Relaxed structures: NbFe2Al

One point defect at a time was put into NbFe2Al: Nb-on-Al antisite; Nb vacancy. The perfect cell has 32 atoms. Its lattice was held, and the atoms relaxed.

A neutral Nb-on-Al antisite in NbFe2Al (Fm-3m), 32-atom cell, spin-polarized, relaxed in PBE (GPAW):
{"group": "Fm-3m", "cell": {"a": 11.838}, "sites": [["Al", "4a", 0, 0, 0], ["Al", "24d", 0, 0.25, 0.25], ["Fe", "32f", 0.124, 0.124, 0.376], ["Fe", "32f", 0.1258, 0.1258, 0.1258], ["Nb", "4b", 0, 0, 0.5], ["Nb", "8c", 0.25, 0.25, 0.25], ["Nb", "24e", 0, 0, 0.2452]]}

A neutral Nb vacancy in NbFe2Al (Fm-3m), 32-atom cell, spin-polarized, relaxed in PBE (GPAW):
{"group": "Fm-3m", "cell": {"a": 11.838}, "sites": [["Al", "8c", 0.25, 0.25, 0.25], ["Al", "24e", 0, 0, 0.2479], ["Fe", "32f", 0.1229, 0.1229, 0.1229], ["Fe", "32f", 0.1244, 0.1244, 0.3756], ["Nb", "4b", 0, 0, 0.5], ["Nb", "24d", 0, 0.25, 0.25]]}
